Orthorhombic Ba2SnO4 from first principles

Ba2SnO4 was built from Sr2GeO4 (Ama2) by replacing Sr by Ba, then replacing Ge by Sn.

VASP relaxed the cell in HSE06, with PBE PAW potentials (O, Sn_d, Ba_sv_GW), a 520 eV cutoff, Gaussian smearing of 0.02 eV, 25% exact exchange screened at 0.2 1/Å, and energies, forces and stresses corrected to twice the k-points along each axis by r2SCAN's change. A copy was also relaxed with r2SCAN (VASP), the machine-learned potential SevenNet-0 and PBEsol (VASP).

Computing times, on virtual CPUs of a shared AMD EPYC server
Method | k-points | One run
HSE06 (VASP) | 2×3×3 | 9.2 min on 16 CPUs
PBEsol (VASP) | 3×5×5 | 4 min on 2 CPUs
r2SCAN (VASP) | 3×5×5 | 4.4 min on 4 CPUs
HSE06+BSE (VASP) | 3×5×5 | 34 min on 16 CPUs
SevenNet-0 | n/a | under 1 s on 1 CPU
One run is the wall time to compute the 14-atom cell from scratch, at fixed geometry with those k-points, plus any analysis of its bands, orbitals and charges, which differs between methods. Semilocal runs correct the energies, forces and stresses of HSE06 (VASP) for a coarse k-mesh, and a single run's time leaves them out. The time of a method with +BSE in its name includes its semilocal bands and screening, but not the run whose gap it borrows.

The HSE06 k-mesh is coarse, which can put its gap about 0.05 eV off.

The crystal is orthorhombic, Ama2 (No. 40), with a = 8.370 Å, b = 10.262 Å, c = 6.338 Å. Its sites are O 4b (1/4, 0.1320, 0.885), 4b (3/4, 0.0596, 0.278), 8c (0.066, 0.3150, 0.193); Sn 4b (1/4, 0.3085, 0.002); Ba 4a (0, 0, 0.991), 4b (1/4, 0.1692, 0.494). Ba has 6 O at 2.51 to 2.93 Å; Sn has 4 O at 1.96 Å.

At 0 K, SevenNet-0 finds no imaginary vibration in a supercell of 56 atoms.

Property | HSE06 | r2SCAN | SevenNet-0 | PBEsol
Band gap (eV) | 3.91 | 2.87 | n/a | 2.24
Formation energy (eV/atom) | −2.317 | −2.481 | −2.280 | −2.333
Volume per atom (Å³) | 19.44 | 19.40 | 20.36 | 18.92
Bulk modulus (GPa) | n/a | n/a | 51 | n/a
Harmonic-mean electron mass (m_e) | n/a | 0.425 | n/a | 0.399
Harmonic-mean hole mass (m_e) | n/a | 1.00 | n/a | 0.90

In HSE06 the gap is direct; the valence edge is mainly O p; the conduction edge is mainly O p, Sn s and O s. Excitons were added by the Bethe-Salpeter equation (HSE06+BSE, in VASP), on r2SCAN bands moved rigidly to the gap of HSE06. The equation's k-mesh and limited bands can put its refractive index 5% off, or 10% near the absorption edge. HSE06's gap is often 1 to 3 eV too narrow in a wide-gap crystal, and about 1 eV in a thin film, which puts the excitons too low by as much, and an index up to 15% too high. In HSE06+BSE, the mean refractive index at 589 nm is 1.98.

A sample of this composition has been made, with a cell that fits I4/mmm (Kennedy, 1997).